Crystal record: ZrTaCSn (P-3m1)

The starting structure is a calculated one from the Open Quantum Materials Database.

How was it computed?
The geometry is from r2SCAN (our DFT code, 500 eV cutoff) under symmetry constraints. Values from PBEsol (our DFT code) and the machine-learned potential PET-OMAD-S follow a separate relaxation.

Computing times, on virtual CPUs of a shared AMD EPYC server
Method | k-points | One run
r2SCAN (our DFT code) | 14×14×3 | 64 s on 1 CPU
r2SCAN (VASP) | 14×14×3 | not given
PBEsol (our DFT code) | 14×14×3 | 38 s on 1 CPU
r2SCAN+D3(BJ) (our DFT code) | 14×14×3 | 50 s on 1 CPU
HSE06 (our DFT code) | 13×13×3 | 49 s on 8 CPUs
HSE12s (our DFT code) | 13×13×3 | 40 s on 8 CPUs
PET-OMAD-S | n/a | under 1 s on 1 CPU
One run is the wall time to compute the 8-atom cell from scratch, at fixed geometry with those k-points, plus any analysis of its bands, orbitals and charges, which differs between methods.

The formation energy's elemental references include diamond-cubic C. The density of states is a broadened average over interpolated bands, and can be 20% or more from the value at the Fermi level itself.

Where are the atoms?
The crystal is trigonal, P-3m1 (No. 164), with a = 3.322 Å, c = 14.088 Å. Its sites are C 1a (0, 0, 0), 1b (0, 0, 1/2); Zr 2d (1/3, 2/3, 0.0902); Sn 2d (2/3, 1/3, 0.2614); Ta 2d (1/3, 2/3, 0.4224).

What does the calculation predict?
Property | r2SCAN | PBEsol | PET-OMAD-S
Formation energy (eV/atom) | −0.658 | −0.668 | −0.677
Volume per atom (Å³) | 16.83 | 16.41 | 16.40
Bulk modulus (GPa) | n/a | 158 | 147
Density of states at E_F (states/eV per atom) | 0.38 | 0.39 | n/a
Shear modulus (GPa) | n/a | 89 | 78
Debye temperature from elasticity (K) | n/a | 385 | 360
Highest phonon at Γ (cm⁻¹) | n/a | 649 | 639

It has no band gap in r2SCAN, and the states at the Fermi level are mainly Ta d and Zr d. It has none in HSE06 or HSE12s either.

What is known of its stability?
At 0 K, PBEsol finds no imaginary vibration at the zone centre.